Relaxed structures: NaBi

In NaBi, every Bi atom was replaced by As, Sb or Pb. Each began in the structure of NaBi, and the atoms and the lattice relaxed within its symmetry.

NaBi (P4/mmm), relaxed in PBEsol (SIESTA):
{"group": "P4/mmm", "cell": {"a": 3.401, "c": 4.847}, "sites": [["Bi", "1a", 0, 0, 0], ["Na", "1d", 0.5, 0.5, 0.5]]}

NaAs (P4/mmm), unstable to distortion according to a learned potential, relaxed in PBE (VASP):
{"group": "P4/mmm", "cell": {"a": 3.005, "c": 4.555}, "sites": [["As", "1a", 0, 0, 0], ["Na", "1d", 0.5, 0.5, 0.5]]}

NaAs (P4/mmm), unstable to distortion according to a learned potential, relaxed in PBEsol (SIESTA):
{"group": "P4/mmm", "cell": {"a": 2.975, "c": 4.527}, "sites": [["As", "1a", 0, 0, 0], ["Na", "1d", 0.5, 0.5, 0.5]]}

NaSb (P4/mmm), unstable to distortion according to a learned potential, relaxed in PBE (VASP):
{"group": "P4/mmm", "cell": {"a": 3.297, "c": 4.858}, "sites": [["Na", "1d", 0.5, 0.5, 0.5], ["Sb", "1a", 0, 0, 0]]}

NaSb (P4/mmm), unstable to distortion according to a learned potential, relaxed in PBEsol (SIESTA):
{"group": "P4/mmm", "cell": {"a": 3.264, "c": 4.8}, "sites": [["Na", "1d", 0.5, 0.5, 0.5], ["Sb", "1a", 0, 0, 0]]}

NaPb (P4/mmm), relaxed in PBE (VASP):
{"group": "P4/mmm", "cell": {"a": 3.483, "c": 4.789}, "sites": [["Na", "1d", 0.5, 0.5, 0.5], ["Pb", "1a", 0, 0, 0]]}

NaPb (P4/mmm), relaxed in PBEsol (SIESTA):
{"group": "P4/mmm", "cell": {"a": 3.406, "c": 4.769}, "sites": [["Na", "1d", 0.5, 0.5, 0.5], ["Pb", "1a", 0, 0, 0]]}

NaSb (P4/mmm), held on the lattice of NaBi, relaxed in PBE (VASP):
{"group": "P4/mmm", "cell": {"a": 3.443, "c": 4.91}, "sites": [["Na", "1d", 0.5, 0.5, 0.5], ["Sb", "1a", 0, 0, 0]]}

NaSb (P4/mmm), held on the lattice of NaBi, relaxed in PBEsol (SIESTA):
{"group": "P4/mmm", "cell": {"a": 3.402, "c": 4.845}, "sites": [["Na", "1d", 0.5, 0.5, 0.5], ["Sb", "1a", 0, 0, 0]]}
